Relaxed structures: AuBiS2

In AuBiS2, every S atom was replaced by O, Se or Te. Each began in the structure of AuBiS2, and the atoms and the lattice relaxed within its symmetry.

AuBiO2 (P3m1), unstable to distortion according to a learned potential, relaxed in PBE+D3(BJ) (VASP) (doubtful):
{"group": "P3m1", "cell": {"a": 4.009, "c": 5.12}, "sites": [["Au", "1a", 0, 0, 0.993], ["Bi", "1b", "1/3", "2/3", 0.4409], ["O", "1a", 0, 0, 0.4662], ["O", "1b", "1/3", "2/3", 0.8499]]}

AuBiTe2 (P3m1), unstable to distortion according to a learned potential, relaxed in PBE+D3(BJ) (VASP) (doubtful):
{"group": "P3m1", "cell": {"a": 4.459, "c": 7.577}, "sites": [["Au", "1a", 0, 0, 0.8585], ["Bi", "1b", "1/3", "2/3", 0.5687], ["Te", "1a", 0, 0, 0.3481], ["Te", "1b", "1/3", "2/3", 0.9747]]}

AuBiSe2 (P3m1), held on the lattice of AuBiS2, relaxed in PBE+D3(BJ) (VASP) (doubtful):
{"group": "P3m1", "cell": {"a": 4.19, "c": 6.907}, "sites": [["Au", "1a", 0, 0, 0.8704], ["Bi", "1b", "1/3", "2/3", 0.5587], ["Se", "1a", 0, 0, 0.3387], ["Se", "1b", "1/3", "2/3", 0.9822]]}
